Computed properties of MgHg7SSe7 (P3m1)

MgHg7SSe7 was built from MgCd7SSe7 (P3m1; itself made from CdSe by substitution) by replacing Cd by Hg.

Method
r2SCAN: meta-GGA DFT (our DFT code), gave the structure
PBEsol: plane-wave DFT (our DFT code), relaxed for itself

Computing times, on virtual CPUs of a shared AMD EPYC server
Method | k-points | One run
r2SCAN (our DFT code) | 7×7×1 | 63 s on 2 CPUs
PBEsol (our DFT code) | 7×7×1 | 82 s on 1 CPU
r2SCAN+rVV10 (our DFT code) | 7×7×1 | 30 s on 2 CPUs
HLE17 (VASP) | 7×7×1 | not given
HSEsol+SOC (our DFT code) | 4×4×1 | 5.1 min on 12 CPUs
One run is the wall time to compute the 16-atom cell from scratch, at fixed geometry with those k-points, plus any analysis of its bands, orbitals and charges, which differs between methods.

The formation energy's elemental references include the S8 molecule. For the thermal conductivity, force constants were fitted to randomly displaced supercells, with k-meshes of their own, for the phonons' Boltzmann equation with three-phonon, four-phonon and isotope scattering. The crystal is perfect, ordered and at its 0 K volume, and conduction and scattering by electrons are left out. With PBEsol, half of about 90 measured crystals came within a fifth and nine in ten within a factor of 1.7, not counting the softest and most anharmonic, for which no value is given. Heat that tunnels between modes is added, by Wigner's formula. Where a gap was too narrow for Born charges, long-range dipole forces are left out, which in tests changed a value by up to about 10%. Where vibrations are sensitive to thermal motion, as here, PBEsol has typically come out a sixth too low. A random alloy can conduct several times less than an ordered one, and tens of times less if its masses differ widely.

Structure
The crystal is trigonal (P3m1). Its primitive cell in extended XYZ format, in Å:
16
Lattice="4.3307 0 0 -2.1653 3.7505 0 0 0 28.2929" pbc="T T T"
Mg 0 0 3.583
S 2.165 1.25 9.678
Se 0 0 6.173
Se 2.165 1.25 2.857
Se 0 0 13.109
Se 0 0 20.315
Se 2.165 1.25 16.711
Se 0 0 27.526
Se 2.165 1.25 23.921
Hg 2.165 1.25 7.104
Hg 0 0 10.411
Hg 2.165 1.25 14.027
Hg 0 0 17.636
Hg 2.165 1.25 21.244
Hg 0 0 24.849
Hg 2.165 1.25 0.175

Properties
Property | Method and value
Formation energy (eV/atom) | r2SCAN gives −0.393, PBEsol gives −0.323
Volume per atom (Å³) | r2SCAN gives 28.72, PBEsol gives 28.08
Mean lattice thermal conductivity at 300 K (W/(m K)) | PBEsol gives 0.83

It has no band gap in r2SCAN.

Stability
At 0 K, r2SCAN finds no imaginary vibration at the zone centre.